Relaxed structures: Ba2Ag2AsSb

In Ba2Ag2AsSb, every Sb atom was replaced by P or Bi. Each began in the structure of Ba2Ag2AsSb, and the atoms and the lattice relaxed within its symmetry.

Ba2Ag2AsSb (P-6m2), relaxed in B3LYP (VASP):
{"group": "P-6m2", "cell": {"a": 4.838, "c": 9.356}, "sites": [["Ag", "1c", "1/3", "2/3", 0], ["Ag", "1f", "2/3", "1/3", 0.5], ["As", "1e", "2/3", "1/3", 0], ["Ba", "2g", 0, 0, 0.2424], ["Sb", "1d", "1/3", "2/3", 0.5]]}

Ba2Ag2AsP (P-6m2), relaxed in r2SCAN (our DFT code):
{"group": "P-6m2", "cell": {"a": 4.568, "c": 8.973}, "sites": [["Ag", "1c", "1/3", "2/3", 0], ["Ag", "1f", "2/3", "1/3", 0.5], ["As", "1e", "2/3", "1/3", 0], ["Ba", "2g", 0, 0, 0.2533], ["P", "1d", "1/3", "2/3", 0.5]]}

Ba2Ag2AsP (P-6m2), relaxed in B3LYP (VASP):
{"group": "P-6m2", "cell": {"a": 4.654, "c": 9.153}, "sites": [["Ag", "1c", "1/3", "2/3", 0], ["Ag", "1f", "2/3", "1/3", 0.5], ["As", "1e", "2/3", "1/3", 0], ["Ba", "2g", 0, 0, 0.2534], ["P", "1d", "1/3", "2/3", 0.5]]}

Ba2Ag2AsP (P-6m2), relaxed in HSE06 (our DFT code):
{"group": "P-6m2", "cell": {"a": 4.574, "c": 8.964}, "sites": [["Ag", "1c", "1/3", "2/3", 0], ["Ag", "1f", "2/3", "1/3", 0.5], ["As", "1e", "2/3", "1/3", 0], ["Ba", "2g", 0, 0, 0.2536], ["P", "1d", "1/3", "2/3", 0.5]]}

Ba2Ag2AsBi (P-6m2), relaxed in r2SCAN (our DFT code):
{"group": "P-6m2", "cell": {"a": 4.821, "c": 9.165}, "sites": [["Ag", "1c", "1/3", "2/3", 0], ["Ag", "1f", "2/3", "1/3", 0.5], ["As", "1e", "2/3", "1/3", 0], ["Ba", "2g", 0, 0, 0.2379], ["Bi", "1d", "1/3", "2/3", 0.5]]}

Ba2Ag2AsBi (P-6m2), relaxed in PBEsol (our DFT code):
{"group": "P-6m2", "cell": {"a": 4.76, "c": 8.997}, "sites": [["Ag", "1c", "1/3", "2/3", 0], ["Ag", "1f", "2/3", "1/3", 0.5], ["As", "1e", "2/3", "1/3", 0], ["Ba", "2g", 0, 0, 0.2372], ["Bi", "1d", "1/3", "2/3", 0.5]]}

Ba2Ag2AsBi (P-6m2), relaxed in r2SCAN+SOC (our DFT code):
{"group": "P-6m2", "cell": {"a": 4.82, "c": 9.161}, "sites": [["Ag", "1c", "1/3", "2/3", 0], ["Ag", "1f", "2/3", "1/3", 0.5], ["As", "1e", "2/3", "1/3", 0], ["Ba", "2g", 0, 0, 0.2378], ["Bi", "1d", "1/3", "2/3", 0.5]]}

Ba2Ag2AsBi (P-6m2), relaxed in HSE06 (our DFT code):
{"group": "P-6m2", "cell": {"a": 4.828, "c": 9.168}, "sites": [["Ag", "1c", "1/3", "2/3", 0], ["Ag", "1f", "2/3", "1/3", 0.5], ["As", "1e", "2/3", "1/3", 0], ["Ba", "2g", 0, 0, 0.2383], ["Bi", "1d", "1/3", "2/3", 0.5]]}
